Relaxed structures: Mg3ZnS3Se

Biaxial strain was applied to Mg3ZnS3Se in the (001) plane. Positive strain is tensile. Indices refer to the conventional cell of the ordered crystal (Pmm2). The atoms and the rest of the lattice relaxed, so that the only stress is the imposed one.

Mg3ZnS3Se (Pmm2), relaxed in PBEsol (VASP):
{"group": "Pmm2", "cell": {"a": 3.982, "b": 8.038, "c": 5.615}, "sites": [["Mg", "1d", 0.5, 0.5, 0.4812], ["Mg", "2g", 0, 0.2343, 0.0056], ["S", "1a", 0, 0, 0.7292], ["S", "2h", 0.5, 0.2362, 0.258], ["Se", "1b", 0, 0.5, 0.7601], ["Zn", "1c", 0.5, 0, 0.5023]]}

Mg3ZnS3Se (Pmm2), relaxed in WC (SIESTA):
{"group": "Pmm2", "cell": {"a": 4.004, "b": 8.085, "c": 5.641}, "sites": [["Mg", "1d", 0.5, 0.5, 0.4815], ["Mg", "2g", 0, 0.2331, 0.0051], ["S", "1a", 0, 0, 0.726], ["S", "2h", 0.5, 0.2349, 0.2591], ["Se", "1b", 0, 0.5, 0.7615], ["Zn", "1c", 0.5, 0, 0.5027]]}

Mg3ZnS3Se (Pmm2), -1% biaxial strain in the (001) plane, relaxed in PBEsol (VASP):
{"group": "Pmm2", "cell": {"a": 3.942, "b": 7.957, "c": 5.693}, "sites": [["Mg", "1d", 0.5, 0.5, 0.4815], ["Mg", "2g", 0, 0.2344, 0.0054], ["S", "1a", 0, 0, 0.7295], ["S", "2h", 0.5, 0.2362, 0.2579], ["Se", "1b", 0, 0.5, 0.7596], ["Zn", "1c", 0.5, 0, 0.5028]]}

Mg3ZnS3Se (Pmm2), -1% biaxial strain in the (001) plane, relaxed in WC (SIESTA):
{"group": "Pmm2", "cell": {"a": 3.964, "b": 8.004, "c": 5.722}, "sites": [["Mg", "1d", 0.5, 0.5, 0.482], ["Mg", "2g", 0, 0.2332, 0.0049], ["S", "1a", 0, 0, 0.7264], ["S", "2h", 0.5, 0.2349, 0.2589], ["Se", "1b", 0, 0.5, 0.761], ["Zn", "1c", 0.5, 0, 0.5029]]}

Mg3ZnS3Se (Pmm2), -2% biaxial strain in the (001) plane, relaxed in PBEsol (VASP):
{"group": "Pmm2", "cell": {"a": 3.902, "b": 7.877, "c": 5.768}, "sites": [["Mg", "1d", 0.5, 0.5, 0.4818], ["Mg", "2g", 0, 0.2345, 0.0052], ["S", "1a", 0, 0, 0.7298], ["S", "2h", 0.5, 0.2362, 0.2579], ["Se", "1b", 0, 0.5, 0.7591], ["Zn", "1c", 0.5, 0, 0.5032]]}

Mg3ZnS3Se (Pmm2), -2% biaxial strain in the (001) plane, relaxed in WC (SIESTA):
{"group": "Pmm2", "cell": {"a": 3.924, "b": 7.923, "c": 5.799}, "sites": [["Mg", "1d", 0.5, 0.5, 0.4825], ["Mg", "2g", 0, 0.2333, 0.0047], ["S", "1a", 0, 0, 0.7267], ["S", "2h", 0.5, 0.235, 0.2588], ["Se", "1b", 0, 0.5, 0.7605], ["Zn", "1c", 0.5, 0, 0.5031]]}

Mg3ZnS3Se (Pmm2), -3% biaxial strain in the (001) plane, relaxed in PBEsol (VASP):
{"group": "Pmm2", "cell": {"a": 3.863, "b": 7.797, "c": 5.841}, "sites": [["Mg", "1d", 0.5, 0.5, 0.482], ["Mg", "2g", 0, 0.2347, 0.0051], ["S", "1a", 0, 0, 0.7301], ["S", "2h", 0.5, 0.2361, 0.2578], ["Se", "1b", 0, 0.5, 0.7586], ["Zn", "1c", 0.5, 0, 0.5036]]}

Mg3ZnS3Se (Pmm2), -3% biaxial strain in the (001) plane, relaxed in WC (SIESTA):
{"group": "Pmm2", "cell": {"a": 3.884, "b": 7.843, "c": 5.873}, "sites": [["Mg", "1d", 0.5, 0.5, 0.4829], ["Mg", "2g", 0, 0.2334, 0.0046], ["S", "1a", 0, 0, 0.727], ["S", "2h", 0.5, 0.2351, 0.2587], ["Se", "1b", 0, 0.5, 0.7602], ["Zn", "1c", 0.5, 0, 0.5033]]}

Mg3ZnS3Se (Pmm2), -3% biaxial strain in the (001) plane, other dimensions held, relaxed in PBEsol (VASP):
{"group": "Pmm2", "cell": {"a": 3.863, "b": 7.797, "c": 5.615}, "sites": [["Mg", "1d", 0.5, 0.5, 0.4803], ["Mg", "2g", 0, 0.2344, 0.0054], ["S", "1a", 0, 0, 0.7296], ["S", "2h", 0.5, 0.2362, 0.2579], ["Se", "1b", 0, 0.5, 0.7597], ["Zn", "1c", 0.5, 0, 0.5039]]}

Mg3ZnS3Se (Pmm2), -3% biaxial strain in the (001) plane, other dimensions held, relaxed in WC (SIESTA):
{"group": "Pmm2", "cell": {"a": 3.884, "b": 7.843, "c": 5.641}, "sites": [["Mg", "1d", 0.5, 0.5, 0.4804], ["Mg", "2g", 0, 0.2334, 0.005], ["S", "1a", 0, 0, 0.7274], ["S", "2h", 0.5, 0.2352, 0.2585], ["Se", "1b", 0, 0.5, 0.7609], ["Zn", "1c", 0.5, 0, 0.5043]]}
